Relaxed structures: Ga2Al3As5

Films of Ga2Al3As5 with (100) faces were cut to different thicknesses. Each has the bulk's composition, and bare surfaces. Indices refer to the conventional cell of the ordered crystal (I-4m2). On the cubic axes of the simpler crystal in which Al and Ga aren't told apart, (100) is of the type {110}. The in-plane lattice was held at the bulk's, and all atoms relaxed.

The (100) surface of Ga2Al3As5 (I-4m2), 4.1 Å film, relaxed in PBE (VASP):
20
Lattice="4.0631 0 0 0 28.627 0 0 0 15.0316" pbc="T T F"
As 0 7.315 6.024
As 0 13.101 6.257
As 0 19 6.265
As 0 1.716 6.37
As 0 24.415 6.419
Al 2.032 8.269 7.03
Al 2.032 14.095 7.208
Ga 2.032 2.726 7.338
Al 2.032 19.888 7.34
Ga 2.032 25.453 7.357
Al 0 5.574 7.692
Ga 0 11.14 7.675
Ga 0 17.039 7.694
Al 0 28.409 7.824
Al 0 22.583 8.002
As 2.032 10.102 8.613
As 2.032 16.03 8.661
As 2.032 4.687 8.766
As 2.032 27.415 8.775
As 2.032 21.628 9.007

The (100) surface of Ga2Al3As5 (I-4m2), 6.1 Å film, relaxed in PBE (VASP):
30
Lattice="4.0631 0 0 0 28.627 0 0 0 17.0631" pbc="T T F"
As 0 1.408 6.278
As 0 7.159 6.277
As 0 12.878 6.254
As 0 18.581 6.254
As 0 24.281 6.28
Ga 2.032 2.651 6.904
Al 2.032 8.375 6.908
Al 2.032 14.101 6.881
Al 2.032 19.802 6.886
Ga 2.032 25.524 6.905
Al 0 0.264 8.532
As 2.032 4.54 8.532
Al 0 6.018 8.532
As 2.032 10.246 8.532
Ga 0 11.748 8.532
As 2.032 15.947 8.532
Ga 0 17.45 8.532
As 2.032 21.655 8.532
Al 0 23.135 8.532
As 2.032 27.414 8.532
Ga 2.032 2.651 10.159
Al 2.032 8.375 10.155
Al 2.032 14.101 10.182
Al 2.032 19.802 10.177
Ga 2.032 25.524 10.158
As 0 1.408 10.785
As 0 7.159 10.786
As 0 12.878 10.809
As 0 18.581 10.809
As 0 24.281 10.783

The (100) surface of Ga2Al3As5 (I-4m2), 8.1 Å film, relaxed in PBE (VASP):
40
Lattice="4.0631 0 0 0 28.627 0 0 0 19.0947" pbc="T T F"
As 0 1.424 6.212
As 0 7.168 6.248
As 0 24.279 6.24
As 0 12.867 6.282
As 0 18.566 6.273
Ga 2.032 2.6 6.961
Al 2.032 8.307 7.017
Al 2.032 14.027 7.033
Al 2.032 19.73 7.018
Ga 2.032 25.465 6.975
Al 0 0.166 8.358
Al 0 5.904 8.384
Ga 0 11.615 8.446
Ga 0 17.332 8.447
Al 0 23.046 8.399
As 2.032 27.355 8.541
As 2.032 4.466 8.557
As 2.032 10.159 8.615
As 2.032 15.876 8.635
As 2.032 21.605 8.592
As 0 1.562 10.46
As 0 7.291 10.503
As 0 18.78 10.538
As 0 24.472 10.48
Ga 2.032 3.019 10.647
As 0 13.041 10.553
Ga 2.032 25.929 10.649
Al 2.032 8.733 10.695
Al 2.032 14.479 10.737
Al 2.032 20.218 10.71
Al 0 5.417 12.077
Ga 0 11.151 12.12
Ga 0 16.914 12.134
Al 0 22.621 12.078
Al 0 28.34 12.062
As 2.032 4.252 12.822
As 2.032 21.481 12.847
As 2.032 27.18 12.812
As 2.032 9.966 12.855
As 2.032 15.737 12.883
